Relaxed structures: Co2AuSn4

Films of Co2AuSn4 were cut with (0001) or (10-11) faces. Each has the bulk's composition, and bare surfaces. Indices refer to the conventional cell of the ordered crystal (R-3m). The in-plane lattice was held at the bulk's, and all atoms relaxed.

The (0001) surface of Co2AuSn4 (R-3m), 9.0 Å film, relaxed in r2SCAN:
7
Lattice="4.1567 0 0 -2.0783 3.5998 0 0 0 20.2312" pbc="T T F"
Sn 0 0 6.541
Co 2.078 1.2 7.469
Sn 0 2.4 8.54
Au 2.078 1.2 10.116
Sn 0 0 11.692
Co 2.078 1.2 12.762
Sn 0 2.4 13.69

The (0001) surface of Co2AuSn4 (R-3m), 9.0 Å film, relaxed in PBEsol:
7
Lattice="4.134 0 0 -2.067 3.5802 0 0 0 20.2312" pbc="T T F"
Sn 0 0 6.561
Co 2.067 1.193 7.484
Sn 0 2.387 8.574
Au 2.067 1.193 10.116
Sn 0 0 11.657
Co 2.067 1.193 12.747
Sn 0 2.387 13.671

The (10-11) surface of Co2AuSn4 (R-3m), 10.7 Å film, relaxed in r2SCAN:
21
Lattice="4.1567 0 0 -2.0783 9.1144 0 0 0 22.8746" pbc="T T F"
Sn 2.078 7.24 6.754
Sn 0 3.525 7.01
Co 0 6.093 7.62
Au 0 8.749 7.976
Co 2.078 2.302 8.181
Sn 2.078 4.895 8.626
Sn 0 1.089 9.132
Sn 0 6.751 10.125
Sn 2.078 2.84 10.714
Co 2.078 5.5 11.189
Au 2.078 8.163 11.437
Co 0 1.712 11.685
Sn 0 4.372 12.161
Sn 2.078 0.461 12.749
Sn 2.078 6.123 13.743
Sn 0 2.317 14.248
Co 0 4.91 14.694
Au 0 7.578 14.899
Co 2.078 1.119 15.255
Sn 2.078 3.687 15.865
Sn 2.078 9.086 16.121

The (10-11) surface of Co2AuSn4 (R-3m), 10.7 Å film, relaxed in PBEsol:
21
Lattice="4.134 0 0 -2.067 9.0655 0 0 0 22.8746" pbc="T T F"
Sn 2.067 7.185 6.772
Sn 0 3.452 7.057
Co 0 6.022 7.627
Au 0 8.68 7.961
Co 2.067 2.253 8.209
Sn 2.067 4.848 8.648
Sn 0 1.014 9.169
Sn 0 6.74 10.114
Sn 2.067 2.814 10.727
Co 2.067 5.474 11.181
Au 2.067 8.119 11.437
Co 0 1.699 11.694
Sn 0 4.359 12.148
Sn 2.067 0.433 12.76
Sn 2.067 6.159 13.706
Sn 0 2.325 14.227
Co 0 4.921 14.665
Au 0 7.558 14.914
Co 2.067 1.151 15.248
Sn 2.067 3.722 15.817
Sn 2.067 9.054 16.102
